Crystal record: Ba3HfF10 (Pmmm)

This crystal was built from Pb3TiF10 (Pmmm; itself made from BaYF5 by substitution) by replacing Ti by Hf, then replacing Pb by Ba.

PBE: plane-wave DFT (VASP), gave the structure
HSE06@PBE: hybrid DFT (GPAW), at the PBE geometry
SevenNet-0: machine-learned potential, relaxed for itself

Computing times, on virtual CPUs of a shared server
Method | k-points | One run
PBE (VASP) | 7×4×3 | not given
HSE06@PBE (GPAW) | 4×2×2 | 2.5 min on 6 CPUs
SevenNet-0 | n/a | under 1 s on 1 CPU
One run is the wall time to compute the 14-atom cell from scratch, at fixed geometry with those k-points, plus any analysis of its bands, orbitals and charges, which differs between methods.

A machine-learned potential finds that this structure, once disturbed, distorts and gains at least 81 meV per atom.

The crystal is orthorhombic (Pmmm). Its primitive cell in extended XYZ format, in Å:
14
Lattice="3.9687 0 0 0 7.0929 0 0 0 7.9506" pbc="T T T"
F 0 5.811 1.601
F 0 1.282 1.601
F 1.984 5.953 0
F 1.984 1.14 0
F 0 3.546 0
F 0 5.811 6.35
F 0 1.282 6.35
F 1.984 5.451 3.975
F 1.984 1.642 3.975
F 0 3.546 3.975
Hf 0 0 0
Ba 1.984 3.546 2.008
Ba 0 0 3.975
Ba 1.984 3.546 5.942

Hf has 8 F at 2.05 to 2.29 Å.

Property | Method and value
Band gap (eV) | PBE gives 5.20, HSE06@PBE gives 7.78
Formation energy (eV/atom) | PBE gives −3.769, SevenNet-0 gives −3.778
Volume per atom (Å³) | PBE gives 15.99, SevenNet-0 gives 15.97

In PBE the gap is indirect; the valence edge is mainly F p; the conduction edge is mainly Hf d. GLLB-SC in the program GPAW has no result, as it didn't converge within the allowed steps.

At 0 K, SevenNet-0 finds it unstable, with imaginary vibration at the zone centre (down to 85i cm⁻¹).